Relaxed structures: Cu2ZnSiSSe3

One point defect at a time was put into Cu2ZnSiSSe3: Cu vacancy; Se vacancy (site 1 of 2); Cu-on-Se antisite (site 2 of 2). The perfect cell has 40 atoms. Its lattice was held, and the atoms relaxed.

Cu2ZnSiSSe3 (P1), relaxed in r2SCAN:
40
Lattice="-7.6312 3.8634 5.4702 -3.796 -7.7267 5.469 7.7096 -3.8634 5.4652" pbc="T T T"
S -0.102 0.001 1.338
Si -1.843 0 2.635
Se 1.957 -2.031 4.024
Se -1.878 -1.833 4.025
Cu -3.799 -5.911 5.469
Cu 0.037 -5.678 5.468
Cu 0.036 -2.048 5.468
Cu -3.799 -1.814 5.47
Cu -3.799 1.816 5.469
Se 0.177 -7.726 6.727
Se -3.658 -3.863 6.729
Se 4.012 -3.863 6.726
Se -7.494 0 6.73
S -0.063 -3.863 6.806
S -3.898 0.001 6.807
Zn -1.897 -7.728 8.095
Si 2.032 -7.727 8.102
Zn -5.733 -3.864 8.097
Si -1.803 -3.864 8.103
Zn 1.938 -3.864 8.094
Si -5.639 0 8.104
Zn -1.897 -0.001 8.095
Se 1.996 -9.56 9.492
Se -5.674 -5.894 9.494
Se 1.996 -5.894 9.492
Se -1.839 -5.697 9.493
Se -9.509 -2.031 9.496
Se -1.839 -2.031 9.493
Se -5.674 -1.833 9.494
Se 1.996 -1.833 9.492
Cu 0.076 -9.541 10.936
Cu 0.075 -5.911 10.936
Cu -3.759 -5.678 10.937
Cu -3.76 -2.048 10.937
Cu 0.076 -1.814 10.936
Se -3.619 -7.726 12.196
S -0.024 -7.726 12.274
S -3.859 -3.863 12.275
Si -1.764 -7.727 13.571
Zn -1.858 -3.864 13.563

Cu2ZnSiSSe3 (P1), relaxed in PBEsol:
40
Lattice="-7.595 3.8465 5.4157 -3.7777 -7.6931 5.4149 7.6743 -3.8465 5.4124" pbc="T T T"
S -0.089 0.001 1.305
Si -1.832 -0.001 2.61
Se 1.949 -2.011 4.003
Se -1.869 -1.837 4.003
Cu -3.781 -5.883 5.417
Cu 0.037 -5.655 5.416
Cu 0.036 -2.037 5.416
Cu -3.78 -1.808 5.417
Cu -3.781 1.81 5.417
Se 0.166 -7.692 6.644
Se -3.651 -3.846 6.645
Se 3.983 -3.846 6.643
Se -7.469 0.001 6.646
S -0.049 -3.846 6.719
S -3.867 0.001 6.72
Zn -1.891 -7.695 8.013
Si 2.025 -7.694 8.023
Zn -5.708 -3.848 8.014
Si -1.793 -3.847 8.024
Zn 1.926 -3.848 8.012
Si -5.61 -0.001 8.025
Zn -1.891 -0.001 8.013
Se 1.988 -9.53 9.417
Se -5.646 -5.857 9.419
Se 1.988 -5.857 9.417
Se -1.829 -5.684 9.418
Se -9.464 -2.011 9.42
Se -1.829 -2.011 9.418
Se -5.646 -1.837 9.418
Se 1.988 -1.837 9.417
Cu 0.077 -9.501 10.83
Cu 0.076 -5.883 10.83
Cu -3.741 -5.655 10.831
Cu -3.741 -2.037 10.831
Cu 0.077 -1.808 10.83
Se -3.612 -7.692 12.059
S -0.01 -7.692 12.134
S -3.827 -3.846 12.134
Si -1.753 -7.694 13.438
Zn -1.852 -3.848 13.427

A neutral Cu vacancy in Cu2ZnSiSSe3 (P1), 40-atom cell, relaxed in r2SCAN:
39
Lattice="-7.6312 3.8634 5.4702 -3.796 -7.7267 5.469 7.7096 -3.8634 5.4652" pbc="T T T"
S -0.12 0.012 1.333
Si -1.872 -0.024 2.639
Se 1.837 -2.065 4.058
Se -1.757 -1.789 4.055
Cu -3.724 -1.818 5.416
Cu -3.806 -5.897 5.455
Cu 0.035 -5.643 5.493
Cu -3.79 1.822 5.467
Se 0.169 -7.716 6.739
Se -3.654 -3.856 6.737
Se 3.978 -3.842 6.722
Se 0.214 -0.111 6.686
Se -7.475 -0.009 6.725
S -0.092 -3.812 6.809
S -3.866 -0.012 6.798
Zn -1.911 -7.791 8.133
Si 2.034 -7.724 8.103
Zn -5.73 -3.86 8.095
Si -1.774 -3.896 8.105
Zn 1.876 -3.846 8.077
Si -5.606 0.039 8.109
Zn -1.823 -0.017 8.057
Se 1.979 -9.57 9.485
Se -5.667 -5.889 9.493
Se 2.019 -5.888 9.496
Se -1.865 -5.726 9.513
Se -9.502 -2.002 9.498
Se -1.851 -2.045 9.501
Se -5.683 -1.827 9.49
Se 2.001 -1.812 9.5
Cu 0.007 -9.535 10.872
Cu 0.078 -5.918 10.917
Cu -3.773 -2.04 10.941
Cu 0.071 -1.817 10.933
Cu -3.772 -5.743 11
S -0.023 -7.734 12.273
S -3.85 -3.87 12.283
Si -1.793 -7.698 13.552
Zn -1.837 -3.789 13.597

A neutral Cu vacancy in Cu2ZnSiSSe3 (P1), 40-atom cell, relaxed in PBEsol:
39
Lattice="-7.595 3.8465 5.4157 -3.7777 -7.6931 5.4149 7.6743 -3.8465 5.4124" pbc="T T T"
S -0.105 0.013 1.303
Si -1.861 -0.023 2.617
Se -1.718 -1.786 4.049
Se 1.799 -2.05 4.054
Cu -3.791 -5.87 5.402
Cu 0.034 -5.613 5.447
Cu -3.696 -1.809 5.357
Cu -3.772 1.819 5.418
Se -3.648 -3.835 6.649
Se 3.951 -3.827 6.639
Se 0.209 -0.137 6.583
Se -7.451 -0.01 6.642
Se 0.154 -7.677 6.657
S -0.085 -3.774 6.709
S -3.835 -0.01 6.711
Si 2.027 -7.691 8.025
Si -1.765 -3.879 8.024
Zn -5.707 -3.842 8.011
Zn 1.862 -3.83 7.991
Si -5.578 0.041 8.033
Zn -1.811 -0.017 7.966
Zn -1.904 -7.762 8.057
Zn 5.765 -7.612 8.05
Se 1.965 -9.544 9.408
Se -5.637 -5.85 9.419
Se 2.017 -5.847 9.42
Se -1.854 -5.712 9.438
Se -9.459 -1.983 9.419
Se -1.842 -2.023 9.423
Se -5.658 -1.83 9.416
Se 1.993 -1.816 9.422
Cu -0.002 -9.498 10.76
Cu 0.084 -5.892 10.81
Cu -3.753 -2.035 10.839
Cu 0.071 -1.809 10.828
Cu -3.752 -5.728 10.902
S -0.008 -7.705 12.128
S -3.815 -3.859 12.144
Si -1.782 -7.664 13.414

A neutral Se vacancy (site 1 of 2) in Cu2ZnSiSSe3 (P1), 40-atom cell, relaxed in r2SCAN:
39
Lattice="-7.6312 3.8634 5.4702 -3.796 -7.7267 5.469 7.7096 -3.8634 5.4652" pbc="T T T"
S -0.098 0.001 1.329
Zn -1.885 -3.84 2.72
Si -1.813 0 2.68
Se 1.898 -1.996 4.078
Se -1.735 -1.775 4.155
Cu -3.842 1.912 5.334
Cu -3.774 -5.926 5.393
Cu -3.779 -1.817 5.435
Cu 0.05 -5.536 5.458
Cu 0.055 -1.243 6.156
Se 0.158 -7.654 6.682
Se -3.699 -3.878 6.704
Se 4.051 -3.947 6.733
Se -7.506 0.013 6.703
S -3.971 0.073 6.706
S -0.11 -3.668 6.759
Zn -1.854 -0.027 7.809
Si 2.034 -7.766 8.048
Zn -1.891 -7.701 8.114
Zn -5.767 -3.908 8.128
Si -1.838 -3.862 8.093
Zn 1.92 -3.86 8.056
Si -5.66 0.056 8.101
Se 1.94 -1.766 9.339
Se 2.007 -9.653 9.375
Se 2.023 -5.921 9.432
Se -9.504 -2.113 9.389
Se -1.859 -1.965 9.398
Se -1.894 -5.67 9.52
Se -5.668 -1.814 9.473
Se -5.562 -5.932 9.584
Cu 0.103 -9.617 10.881
Cu 0.08 -5.925 10.881
Cu -3.728 -2.188 10.947
Cu 0.07 -1.799 10.87
Cu -3.648 -6.531 11.819
S -0.034 -7.768 12.19
S -3.818 -4.073 12.264
Si -1.976 -7.723 13.238

A neutral Se vacancy (site 1 of 2) in Cu2ZnSiSSe3 (P1), 40-atom cell, relaxed in PBEsol:
39
Lattice="-7.595 3.8465 5.4157 -3.7777 -7.6931 5.4149 7.6743 -3.8465 5.4124" pbc="T T T"
S -0.079 0 1.309
Si -1.791 -0.015 2.675
Se 1.879 -1.971 4.105
Se -1.721 -1.794 4.159
Cu -3.758 -5.901 5.337
Cu -3.84 1.917 5.283
Cu 0.03 -5.509 5.411
Cu -3.761 -1.808 5.413
Cu 0.068 -1.25 6.011
Se 0.132 -7.611 6.612
Se -3.702 -3.873 6.639
Se -7.478 0.016 6.627
S -3.942 0.089 6.629
Se 4.033 -3.926 6.669
S -0.116 -3.652 6.687
Zn -1.758 -0.019 7.635
Si 2.029 -7.735 7.973
Si -1.841 -3.841 8.043
Zn 1.898 -3.838 7.984
Si -5.633 0.06 8.038
Zn -1.886 -7.671 8.059
Zn -5.745 -3.892 8.076
Se 1.925 -1.751 9.249
Se 2.005 -9.64 9.282
Se -9.466 -2.12 9.294
Se -1.854 -1.919 9.315
Se 2.025 -5.882 9.365
Se -5.643 -1.812 9.421
Se -1.89 -5.67 9.5
Se -5.512 -5.916 9.564
Cu 0.129 -9.577 10.778
Cu 0.107 -5.902 10.794
Cu 0.067 -1.793 10.76
Cu -3.704 -2.17 10.851
Cu -3.673 -6.462 11.481
S -0.01 -7.742 12.067
S -3.788 -4.055 12.117
Si -2.012 -7.69 13.039
Zn -1.808 -3.843 13.521

A neutral Cu-on-Se antisite (site 2 of 2) in Cu2ZnSiSSe3 (P1), 40-atom cell, relaxed in r2SCAN:
40
Lattice="-7.6312 3.8634 5.4702 -3.796 -7.7267 5.469 7.7096 -3.8634 5.4652" pbc="T T T"
Si -1.94 -0.005 2.67
Se 1.913 -2.054 4.082
Se -1.923 -1.824 4.082
Cu 0.171 -5.736 5.448
Cu -3.775 -5.877 5.466
Cu -0.007 -2.081 5.543
Cu -3.865 -1.817 5.519
Cu -4.01 1.849 5.482
Cu -7.409 2.074 5.839
Se 4.041 -4.018 6.644
Se 0.112 -7.727 6.789
Se -3.672 -3.867 6.765
S -0.144 -3.936 6.814
Se -7.573 -0.062 6.812
S -3.976 0.038 6.811
Se 0.06 -0.005 6.795
S -3.933 -7.629 6.906
Zn 1.933 -4.004 7.941
Si 2.007 -7.717 8.136
Zn 5.63 -7.708 8.144
Zn -5.749 -3.886 8.093
Si -5.67 -0.005 8.138
Zn -1.927 -7.713 8.209
Si -1.866 -3.776 8.281
Zn -2.088 0.012 8.336
Cu -0.706 -1.869 9.034
Se 1.781 -1.892 9.401
Se -5.846 -5.891 9.533
Se 1.928 -5.874 9.524
Se -9.457 -2.034 9.534
Se -5.449 -1.858 9.517
Se 1.966 -9.494 9.579
Se -1.973 -5.714 9.603
Cu -2.986 -1.942 9.559
Cu -0.014 -5.947 10.942
Cu 0.033 -9.615 11.027
Cu -3.929 -5.673 11.001
S -0.072 -7.755 12.308
S -3.937 -3.823 12.294
Si -1.835 -7.682 13.554

A neutral Cu-on-Se antisite (site 2 of 2) in Cu2ZnSiSSe3 (P1), 40-atom cell, relaxed in PBEsol:
40
Lattice="-7.595 3.8465 5.4157 -3.7777 -7.6931 5.4149 7.6743 -3.8465 5.4124" pbc="T T T"
Si -1.915 -0.025 2.626
Se 1.904 -2.03 4.065
Se -1.913 -1.839 4.057
Cu -3.73 -5.846 5.425
Cu 0.2 -5.697 5.401
Cu -4.001 1.847 5.425
Cu -0.009 -2.079 5.498
Cu -3.855 -1.813 5.456
Se 4.047 -4.055 6.501
Se 0.102 -7.69 6.703
Se -3.658 -3.838 6.697
Se -7.551 -0.072 6.722
S -3.962 0.036 6.717
Se 0.035 -0.031 6.749
S -3.888 -7.612 6.803
S -0.159 -3.917 6.756
Zn 1.931 -3.999 7.819
Zn -5.718 -3.863 8.02
Zn -1.919 -7.673 8.126
Si 2.003 -7.676 8.05
Si -5.652 -0.008 8.067
Si -1.883 -3.707 8.256
Zn -2.162 0.039 8.264
Cu -0.682 -1.77 8.842
Se 1.786 -1.914 9.302
Se -5.83 -5.874 9.444
Se 1.914 -5.829 9.438
Se 1.982 -9.45 9.508
Se -1.986 -5.696 9.539
Se -9.388 -2.015 9.461
Se -5.392 -1.859 9.456
Cu -2.921 -1.866 9.649
Cu -0.022 -5.931 10.833
Cu 0.042 -9.595 10.915
Cu -3.936 -5.676 10.911
Cu 0.242 -1.805 11.14
S -3.905 -3.801 12.131
S -0.044 -7.737 12.163
Si -1.808 -7.657 13.426
Zn -1.992 -3.84 13.469
